Crystal record: HfNbO4 (P21/c)

This crystal was built from HfVO4 (Pc; itself made from VO2 by substitution) by replacing V by Nb.

Method
VASP relaxed the cell in PBEsol, with PBE PAW potentials (O, Nb_sv, Hf_pv), a 520 eV cutoff, Gaussian smearing of 0.1 eV. A copy was also relaxed with the machine-learned potential SevenNet-l3i5.

Computing times, on virtual CPUs of a shared server
Method | k-points | One run
PBEsol (VASP) | 7×7×7 | 4.4 min on 2 CPUs
SevenNet-l3i5 | n/a | under 1 s on 1 CPU
One run is the wall time to compute the 12-atom cell from scratch, at fixed geometry with those k-points, plus any analysis of its bands, orbitals and charges, which differs between methods.

Structure
The crystal is monoclinic, P21/c (No. 14), with a = 5.712 Å, b = 4.797 Å, c = 5.770 Å, β = 114.1°. Its sites are O 4e (0.845, 0.195, 0.148), 4e (0.356, 0.296, 0.160); Nb 2b (1/2, 0, 0); Hf 2c (0, 0, 1/2).

Stability
At 0 K, SevenNet-l3i5 finds no imaginary vibration in a supercell of 24 atoms.

Properties
Method | Formation energy (eV/atom) | Volume per atom (Å³) | Bulk modulus (GPa)
PBEsol | −3.074 | 12.03 | n/a
SevenNet-l3i5 | n/a | 12.56 | 217

It has no band gap in PBEsol, and the states at the Fermi level are mainly Nb d.